Crystal record: Nb2CoTa5 (Imm2)

Nb2CoTa5 was derived from Nb2WMo5 (Imm2; itself made from Mo by substitution) by replacing Mo by Ta, then replacing W by Co.

How was it computed?
We optimised the atoms and lattice with plane-wave r2SCAN in our DFT code, keeping the symmetry. We then ran the hybrid HSE06 (our DFT code) on the result. For comparison we relaxed it with PBEsol (our DFT code) and the machine-learned potential MACE-MPA-0.

Computing times, on virtual CPUs of a shared AMD EPYC server
Method | k-points | One run
r2SCAN (our DFT code) | 12×12×12 | 3.9 min on 2 CPUs
r2SCAN (VASP) | 12×12×12 | not given
PBEsol (our DFT code) | 12×12×12 | 3.4 min on 1 CPU
r2SCAN+rVV10 (our DFT code) | 12×12×12 | 3.4 min on 2 CPUs
HSE06 (our DFT code) | 10×10×10 | 5.7 min on 16 CPUs
MACE-MPA-0 | n/a | under 1 s on 1 CPU
One run is the wall time to compute the 8-atom cell from scratch, at fixed geometry with those k-points, plus any analysis of its bands, orbitals and charges, which differs between methods.

The properties listed below are for a state with no moment on Co. HSE06 tends to make a metal's bands too wide and its moments too large, so a GGA is often nearer to measurement. The density of states is a broadened average over interpolated bands, and can be 20% or more from the value at the Fermi level itself.

What does the calculation predict?
Formation energy (eV/atom): r2SCAN gives 0.027, PBEsol gives −0.012, MACE-MPA-0 gives −0.020
Volume per atom (Å³): r2SCAN gives 17.01, PBEsol gives 16.66, MACE-MPA-0 gives 17.28
Bulk modulus (GPa): MACE-MPA-0 gives 205
Density of states at E_F (states/eV per atom): r2SCAN gives 0.93, HSE06 gives 0.76, PBEsol gives 0.97

It has no band gap in r2SCAN, and the states at the Fermi level are mainly Ta d and Nb d. It has none in HSE06 either.

What is known of its stability?
At 0 K, MACE-MPA-0 finds it unstable, with imaginary vibration in a supercell of 64 atoms (down to 43i cm⁻¹). In r2SCAN it is unstable against its elements.

Where are the atoms?
The crystal is orthorhombic, Imm2 (No. 44), with a = 3.266 Å, b = 4.632 Å, c = 17.997 Å. Its sites are Nb 2a (0, 0, 0.9927), 2b (1/2, 0, 0.1251); Ta 2a (0, 0, 0.4969), 2b (1/2, 0, 0.3741), 2a (0, 0, 0.2515), 2a (0, 0, 0.7598), 2b (0, 1/2, 0.1257); Co 2b (0, 1/2, 0.3742).